Relaxed structures: TeSe

Films of TeSe were cut with (001) or (110) faces. Each has the bulk's composition, and bare surfaces. Indices refer to the conventional cell of the ordered crystal (P4/mmm). On the cubic axes of the simpler crystal in which Se and Te aren't told apart, (001) is of the type {100} and (110) is of the type {100}. The in-plane lattice was held at the bulk's, and all atoms relaxed.

The (001) surface of TeSe (P4/mmm), 9.4 Å film, relaxed in PBEsol (GPAW):
6
Lattice="4.1936 0 0 0 4.1936 0 0 0 19.2376" pbc="T T F"
Te 0 2.097 6.689
Se 2.097 0 6.965
Se 2.097 0 9.619
Te 0 2.097 9.619
Se 2.097 0 12.273
Te 0 2.097 12.549

The (110) surface of TeSe (P4/mmm), 11.6 Å film, relaxed in PBEsol (GPAW):
8
Lattice="5.9307 0 0 0 2.9792 0 0 0 21.7359" pbc="T T F"
Te 1.483 1.49 6.409
Se 4.448 1.49 6.614
Te 4.448 1.49 9.431
Se 1.483 1.49 9.473
Te 1.483 1.49 12.305
Se 4.448 1.49 12.263
Se 1.483 1.49 15.122
Te 4.448 1.49 15.327
